Relaxed structures: Sn2Ge2Si3

In Sn2Ge2Si3, one Si atom in 12 (site 5 of 6) was replaced by P, As or Sb. All runs used one cell of 28 atoms, in which the atoms and the lattice relaxed.

Sn2Ge2Si3 (P1), relaxed in r2SCAN:
28
Lattice="-6.8187 2.0568 0.0189 0.0008 8.2301 -0.0009 1.2746 4.1166 -12.3117" pbc="T T T"
Ge -1.31 8.231 -11.575
Ge -1.31 12.346 -11.575
Si -3.685 8.231 -11.431
Si -3.685 12.346 -11.432
Sn -4.417 6.174 -10.074
Sn -4.416 10.289 -10.074
Si -0.137 4.115 -9.481
Si -0.137 8.23 -9.481
Ge -0.665 6.173 -8.233
Ge -0.665 10.289 -8.234
Si -3.073 6.173 -7.848
Si -3.073 10.288 -7.849
Ge -3.739 4.116 -6.698
Ge -3.739 8.231 -6.698
Si -6.121 4.114 -6.182
Si -6.121 8.229 -6.182
Si 0.217 4.116 -4.994
Si 0.218 8.231 -4.994
Sn -2.34 4.115 -4.457
Sn -2.34 8.23 -4.458
Ge -3.117 6.173 -3.072
Ge -3.117 10.288 -3.073
Si -5.489 6.173 -2.892
Si -5.488 10.288 -2.892
Sn -6.074 4.115 -1.458
Sn -6.074 8.231 -1.458
Sn -1.945 2.057 -0.727
Sn -1.944 6.172 -0.727

P substituting for Si (site 5 of 6) in Sn2Ge2Si3 (P1), 1 in 12, relaxed in r2SCAN:
28
Lattice="-6.8025 2.0833 0.012 -0.0029 8.3233 0.0067 1.254 4.1512 -12.1894" pbc="T T T"
Ge -1.317 12.483 -11.452
Ge -1.311 8.309 -11.411
Si -3.689 8.331 -11.313
Si -3.701 12.466 -11.33
Sn -4.432 6.232 -10.002
Sn -4.428 10.402 -9.967
Si -0.154 4.153 -9.357
Si -0.147 8.317 -9.31
Ge -0.674 6.215 -8.129
Ge -0.677 10.417 -8.122
Si -3.081 6.234 -7.769
Si -3.083 10.405 -7.749
Ge -3.746 4.162 -6.663
Ge -3.744 8.314 -6.667
Si -6.111 4.169 -6.085
Si -6.103 8.308 -6.092
Si 0.219 8.313 -4.989
Si 0.23 4.16 -4.95
Sn -2.342 4.156 -4.429
Sn -2.341 8.325 -4.438
Ge -3.124 6.242 -3.061
Ge -3.093 10.399 -3.057
P -5.495 6.237 -2.873
Si -5.461 10.408 -2.921
Sn -6.064 4.119 -1.462
Sn -6.09 8.363 -1.48
Sn -1.952 2.1 -0.706
Sn -1.98 6.229 -0.692

P substituting for Si (site 5 of 6) in Sn2Ge2Si3 (P1), 1 in 12, relaxed in PBEsol:
28
Lattice="-6.7853 2.0811 0.012 -0.0037 8.3119 0.0081 1.25 4.1433 -12.1463" pbc="T T T"
Ge -1.308 8.295 -11.353
Ge -1.314 12.464 -11.404
Si -3.685 8.321 -11.274
Si -3.699 12.446 -11.295
Sn -4.427 6.221 -9.976
Sn -4.423 10.388 -9.933
Si -0.153 4.146 -9.314
Si -0.145 8.305 -9.255
Ge -0.674 6.202 -8.095
Ge -0.677 10.404 -8.086
Si -3.076 6.225 -7.748
Si -3.077 10.39 -7.721
Ge -3.735 8.301 -6.652
Ge -3.738 4.157 -6.648
Si -6.095 4.164 -6.06
Si -6.086 8.295 -6.069
Si 0.216 8.299 -4.98
Si 0.231 4.154 -4.931
Sn -2.333 4.152 -4.417
Sn -2.332 8.312 -4.424
Ge -3.114 6.233 -3.047
Ge -3.079 10.385 -3.045
P -5.484 6.228 -2.862
Si -5.448 10.394 -2.918
Sn -6.05 4.115 -1.464
Sn -6.08 8.349 -1.484
Sn -1.946 2.101 -0.694
Sn -1.976 6.218 -0.679

As substituting for Si (site 5 of 6) in Sn2Ge2Si3 (P1), 1 in 12, relaxed in r2SCAN:
28
Lattice="-6.8221 2.0855 0.0083 -0.0025 8.3331 0.0074 1.2508 4.1551 -12.2477" pbc="T T T"
Ge -1.323 8.317 -11.482
Ge -1.339 12.498 -11.493
Si -3.718 12.491 -11.35
Si -3.703 8.328 -11.35
Sn -4.448 6.243 -10.018
Sn -4.451 10.409 -10.014
Si -0.162 4.16 -9.401
Si -0.161 8.324 -9.379
Ge -0.685 6.232 -8.181
Ge -0.689 10.418 -8.181
Si -3.091 6.244 -7.793
Si -3.097 10.413 -7.794
Ge -3.762 4.163 -6.702
Ge -3.756 8.326 -6.693
Si -6.134 4.162 -6.154
Si -6.13 8.328 -6.149
Si 0.193 4.158 -5.056
Si 0.221 8.327 -5.013
Sn -2.355 4.15 -4.468
Sn -2.338 8.346 -4.465
Ge -3.055 6.25 -3.083
Ge -3.102 10.411 -3.07
As -5.518 6.243 -2.885
Si -5.476 10.419 -2.936
Sn -6.096 4.07 -1.426
Sn -6.105 8.423 -1.434
Sn -1.972 2.09 -0.708
Sn -1.979 6.25 -0.684

As substituting for Si (site 5 of 6) in Sn2Ge2Si3 (P1), 1 in 12, relaxed in PBEsol:
28
Lattice="-6.8059 2.0834 0.0086 -0.003 8.3236 0.0084 1.2476 4.1488 -12.2024" pbc="T T T"
Ge -1.319 8.306 -11.425
Ge -1.335 12.483 -11.441
Si -3.699 8.319 -11.309
Si -3.715 12.474 -11.311
Sn -4.443 6.234 -9.988
Sn -4.447 10.396 -9.979
Si -0.16 4.154 -9.355
Si -0.159 8.313 -9.325
Ge -0.684 6.222 -8.146
Ge -0.689 10.407 -8.145
Si -3.085 6.237 -7.768
Si -3.091 10.401 -7.764
Ge -3.755 4.159 -6.685
Ge -3.748 8.316 -6.676
Si -6.118 4.157 -6.129
Si -6.113 8.318 -6.124
Si 0.194 4.154 -5.04
Si 0.219 8.316 -5.004
Sn -2.346 4.146 -4.455
Sn -2.329 8.336 -4.452
Ge -3.042 6.243 -3.069
Ge -3.088 10.4 -3.057
As -5.505 6.235 -2.874
Si -5.462 10.407 -2.934
Sn -6.083 4.065 -1.427
Sn -6.094 8.412 -1.438
Sn -1.967 2.09 -0.696
Sn -1.974 6.241 -0.671

Sb substituting for Si (site 5 of 6) in Sn2Ge2Si3 (P1), 1 in 12, relaxed in r2SCAN:
28
Lattice="-6.8547 2.0972 0.0001 -0.0024 8.381 0.0134 1.2391 4.1701 -12.3019" pbc="T T T"
Ge -1.354 8.354 -11.552
Ge -1.37 12.564 -11.515
Si -3.737 8.356 -11.367
Si -3.743 12.569 -11.337
Sn -4.495 10.456 -10.051
Sn -4.482 6.277 -10.019
Si -0.178 4.181 -9.43
Si -0.189 8.363 -9.45
Ge -0.711 6.28 -8.239
Ge -0.714 10.453 -8.242
Si -3.116 6.281 -7.807
Si -3.125 10.461 -7.828
Ge -3.797 4.177 -6.756
Ge -3.791 8.372 -6.72
Si -6.185 8.394 -6.215
Si -6.176 12.536 -6.225
Si 0.134 4.166 -5.226
Si 0.223 8.379 -5.037
Sn -2.38 4.145 -4.524
Sn -2.339 8.415 -4.502
Ge -2.92 6.281 -3.114
Ge -3.127 10.465 -3.079
Sb -5.538 6.278 -2.912
Si -5.511 10.479 -2.945
Sn -6.155 4.019 -1.365
Sn -6.127 8.545 -1.352
Sn -2.013 2.088 -0.706
Sn -1.976 6.302 -0.658

Sb substituting for Si (site 5 of 6) in Sn2Ge2Si3 (P1), 1 in 12, relaxed in PBEsol:
28
Lattice="-6.8391 2.0941 -0.0013 -0.0031 8.3661 0.0131 1.2334 4.163 -12.2698" pbc="T T T"
Ge -1.354 8.339 -11.514
Ge -1.368 12.543 -11.474
Si -3.737 8.342 -11.34
Si -3.743 12.547 -11.31
Sn -4.479 6.266 -9.997
Sn -4.493 10.438 -10.027
Si -0.178 4.174 -9.392
Si -0.191 8.349 -9.415
Ge -0.712 6.271 -8.215
Ge -0.716 10.435 -8.219
Si -3.112 6.271 -7.791
Si -3.122 10.443 -7.81
Ge -3.788 4.171 -6.744
Ge -3.785 8.358 -6.711
Si -6.17 8.382 -6.202
Si -6.162 12.513 -6.214
Si 0.134 4.16 -5.217
Si 0.217 8.364 -5.03
Sn -2.372 4.137 -4.514
Sn -2.335 8.403 -4.496
Ge -2.903 6.272 -3.105
Ge -3.118 10.447 -3.07
Sb -5.523 6.266 -2.911
Si -5.502 10.46 -2.947
Sn -6.144 4.01 -1.368
Sn -6.114 8.53 -1.356
Sn -2.011 2.084 -0.698
Sn -1.972 6.292 -0.647
